Relaxed structures: Ni3In

In Ni3In, one Ni atom in 18 was replaced by Si, As or Sn. All runs used one cell of 24 atoms, in which the atoms and the lattice relaxed.

Si substituting for Ni in Ni3In (P63/mmc), 1 in 18, spin-polarized, relaxed in r2SCAN (doubtful: the result may have an error that comes from the set-up or the analysis):
24
Lattice="-2.6716 4.6321 -4.1402 5.3494 0 -4.1441 -2.6716 -4.6321 -4.1402" pbc="T T T"
Ni -0.016 -1.503 -9.381
Ni 1.145 0.608 -9.349
Ni -1.296 0.682 -9.31
In 2.638 1.507 -7.4
Ni 2.682 -3.246 -7.275
Ni -4.1 -0.794 -7.334
Ni 1.24 -0.75 -7.252
Ni 1.414 3.874 -7.342
In 0.004 -3.081 -7.248
Ni -1.233 -0.75 -7.243
Ni 0.004 1.414 -7.248
In -2.631 1.507 -7.095
In 2.606 -1.624 -5.181
In -2.671 -1.536 -5.176
Ni 1.303 0.682 -5.185
Ni 3.889 0.891 -5.233
In 0.073 3.008 -5.174
Ni -1.21 -3.741 -5.122
Ni 0.023 -1.503 -5.114
Ni -1.138 0.608 -5.146
Ni -0.003 1.387 -3.08
Ni -1.242 -0.794 -3.018
Ni 1.265 -0.758 -3.013
Si 0.001 -0.721 -1.035

Si substituting for Ni in Ni3In (P63/mmc), 1 in 18, spin-polarized, relaxed in PBEsol (doubtful: the result may have an error that comes from the set-up or the analysis):
24
Lattice="-2.6606 4.6057 -4.1334 5.3267 0 -4.1368 -2.6606 -4.6057 -4.1334" pbc="T T T"
Ni -0.01 -1.489 -9.359
Ni 1.156 0.622 -9.331
Ni -1.289 0.682 -9.296
In 2.63 1.499 -7.368
Ni 2.669 -3.219 -7.259
Ni -4.077 -0.787 -7.315
Ni 1.404 3.849 -7.324
In 0.003 -3.065 -7.235
Ni -1.232 -0.747 -7.229
Ni 1.238 -0.747 -7.242
Ni 0.003 1.41 -7.235
In -2.624 1.499 -7.102
In 2.591 -1.609 -5.172
In -2.66 -1.527 -5.167
Ni 1.295 0.682 -5.175
Ni 3.89 0.873 -5.216
In 0.076 2.997 -5.165
Si -2.66 3.832 -5.167
Ni -1.223 -3.732 -5.121
Ni 0.016 -1.489 -5.112
Ni -1.15 0.622 -5.139
Ni -0.002 1.387 -3.078
Ni -1.244 -0.787 -3.019
Ni 1.263 -0.756 -3.014

As substituting for Ni in Ni3In (P63/mmc), 1 in 18, spin-polarized, relaxed in r2SCAN (doubtful: the result may have an error that comes from the set-up or the analysis):
24
Lattice="-2.6727 4.6655 -4.1583 5.3486 0 -4.1603 -2.6727 -4.6655 -4.1583" pbc="T T T"
Ni -0.003 -1.52 -9.414
Ni 1.135 0.607 -9.381
Ni -1.305 0.669 -9.353
In 2.636 1.498 -7.407
Ni 2.688 -3.233 -7.272
In 0.002 -3.101 -7.278
Ni -4.08 -0.792 -7.334
Ni -1.233 -0.76 -7.28
Ni 1.237 -0.76 -7.277
Ni 0.002 1.412 -7.278
Ni 1.399 3.919 -7.337
In -2.632 1.498 -7.149
Ni -1.246 -3.737 -5.155
In 2.572 -1.652 -5.189
In -2.672 -1.53 -5.198
Ni -1.131 0.607 -5.175
Ni 1.309 0.669 -5.203
Ni 3.923 0.929 -5.243
In 0.104 3.013 -5.209
As -2.672 3.886 -5.198
Ni 0.006 -1.52 -5.142
Ni -1.265 -0.792 -3.062
Ni 1.277 -0.746 -3.061
Ni -0.012 1.432 -3.126

As substituting for Ni in Ni3In (P63/mmc), 1 in 18, spin-polarized, relaxed in PBEsol (doubtful: the result may have an error that comes from the set-up or the analysis):
24
Lattice="-2.6625 4.6341 -4.1505 5.3282 0 -4.1525 -2.6625 -4.6341 -4.1505" pbc="T T T"
Ni 0.002 -1.503 -9.392
Ni 1.149 0.621 -9.364
Ni -1.294 0.672 -9.339
In 2.628 1.492 -7.377
Ni 2.677 -3.212 -7.263
In 0.002 -3.079 -7.265
Ni -4.059 -0.785 -7.316
Ni -1.233 -0.753 -7.263
Ni 1.236 -0.753 -7.266
Ni 0.002 1.412 -7.265
Ni 1.39 3.889 -7.321
In -2.624 1.492 -7.152
Ni -1.247 -3.731 -5.152
In 2.562 -1.633 -5.183
In -2.662 -1.527 -5.188
Ni -1.146 0.621 -5.165
Ni 1.298 0.672 -5.19
Ni 3.913 0.903 -5.227
In 0.104 3.001 -5.195
As -2.662 3.81 -5.188
Ni 0.001 -1.503 -5.138
Ni -1.265 -0.785 -3.061
Ni 1.277 -0.745 -3.058
Ni -0.011 1.422 -3.115

Sn substituting for Ni in Ni3In (P63/mmc), 1 in 18, spin-polarized, relaxed in r2SCAN:
24
Lattice="-2.7086 4.546 -4.254 5.409 0 -4.2489 -2.7086 -4.546 -4.254" pbc="T T T"
Ni 0.068 -1.397 -9.553
Ni -1.184 0.698 -9.607
Ni 1.315 0.813 -9.573
In -2.686 1.398 -7.598
Ni 2.72 -3.155 -7.452
Ni 1.222 -0.722 -7.468
In -0.005 -3.056 -7.442
Ni -4.134 -0.77 -7.415
Ni -1.232 -0.722 -7.416
Ni -0.005 1.444 -7.442
Ni 1.396 3.785 -7.435
In 2.676 1.398 -7.285
Ni -1.402 -3.754 -5.36
In 2.526 -1.496 -5.352
In -2.709 -1.468 -5.317
Ni -0.077 -1.397 -5.33
Ni 1.174 0.698 -5.276
Ni -1.325 0.813 -5.31
Ni 4.101 0.792 -5.27
In 0.173 3.05 -5.277
Sn -2.709 3.19 -5.317
Ni -1.285 -0.77 -3.219
Ni 1.304 -0.761 -3.194
Ni -0.021 1.391 -3.177

Sn substituting for Ni in Ni3In (P63/mmc), 1 in 18, spin-polarized, relaxed in PBEsol:
24
Lattice="-2.6963 4.5315 -4.2392 5.3854 0 -4.2347 -2.6963 -4.5315 -4.2392" pbc="T T T"
Ni -1.185 0.698 -9.574
Ni 0.065 -1.396 -9.521
Ni 1.31 0.805 -9.54
In -2.674 1.397 -7.567
Ni 2.709 -3.141 -7.428
In -0.004 -3.044 -7.416
Ni -4.11 -0.767 -7.39
Ni -1.23 -0.72 -7.391
Ni 1.221 -0.72 -7.441
Ni -0.004 1.443 -7.416
Ni 1.389 3.775 -7.41
In 2.665 1.397 -7.265
Ni -1.391 -3.744 -5.34
In -2.697 -1.468 -5.299
In 2.519 -1.493 -5.333
Ni -0.074 -1.396 -5.311
Ni 1.177 0.698 -5.258
Ni -1.319 0.805 -5.292
Ni 4.079 0.788 -5.252
In 0.169 3.038 -5.26
Sn -2.697 3.178 -5.299
Ni -1.284 -0.767 -3.207
Ni 1.299 -0.757 -3.183
Ni -0.022 1.39 -3.165
